Crystal record: NiRuCu3 (Imm2)

This crystal was derived from Co2Cu3 (Immm; itself made from Cu by substitution) by replacing 50% of the Co by Ni in an ordered pattern, then replacing Co by Ru.

Our DFT code relaxed the cell in r2SCAN, with our DFT code's soft PAW datasets, plane waves to 500 eV, Gaussian smearing of 0.1 eV. That geometry also served for the hybrid HSE06 (our DFT code). A copy was also relaxed with the machine-learned potential SevenNet-l3i5.

Computing times, on virtual CPUs of a shared AMD EPYC server
Method | k-points | One run
r2SCAN (our DFT code) | 16×16×16 | 5.5 min on 1 CPU
r2SCAN (VASP) | 16×16×16 | not given
r2SCAN+rVV10 (our DFT code) | 16×16×16 | 2.4 min on 1 CPU
HSE06 (our DFT code) | 13×13×13 | 91 s on 16 CPUs
SevenNet-l3i5 | n/a | under 1 s on 1 CPU
One run is the wall time to compute the 5-atom cell from scratch, at fixed geometry with those k-points, plus any analysis of its bands, orbitals and charges, which differs between methods.

The properties listed below are for a state with no moment on Ni. HSE06 tends to make a metal's bands too wide and its moments too large, so a GGA is often nearer to measurement. The density of states is a broadened average over interpolated bands, and can be 20% or more from the value at the Fermi level itself.

{"space_group": "Imm2 (No. 44)", "abc_angstrom": [2.525, 3.639, 12.774], "angles": [90, 90, 90], "sites": [["Ru", "2a", 0, 0, 0.7961], ["Ni", "2a", 0, 0, 0.2001], ["Cu", "2a", 0, 0, 0.5975], ["Cu", "2a", 0, 0, 0.0031], ["Cu", "2a", 0, 0, 0.4033]]}

Formation energy (eV/atom): r2SCAN gives 0.143, SevenNet-l3i5 gives 0.104
Volume per atom (Å³): r2SCAN gives 11.74, SevenNet-l3i5 gives 12.15
Bulk modulus (GPa): SevenNet-l3i5 gives 185
Density of states at E_F (states/eV per atom): r2SCAN gives 0.86, HSE06 gives 0.51

It has no band gap in r2SCAN, and the states at the Fermi level are mainly Ru d and Ni d. It has none in HSE06 either.

At 0 K, SevenNet-l3i5 finds no imaginary vibration in a supercell of 80 atoms. In r2SCAN it is unstable against its elements.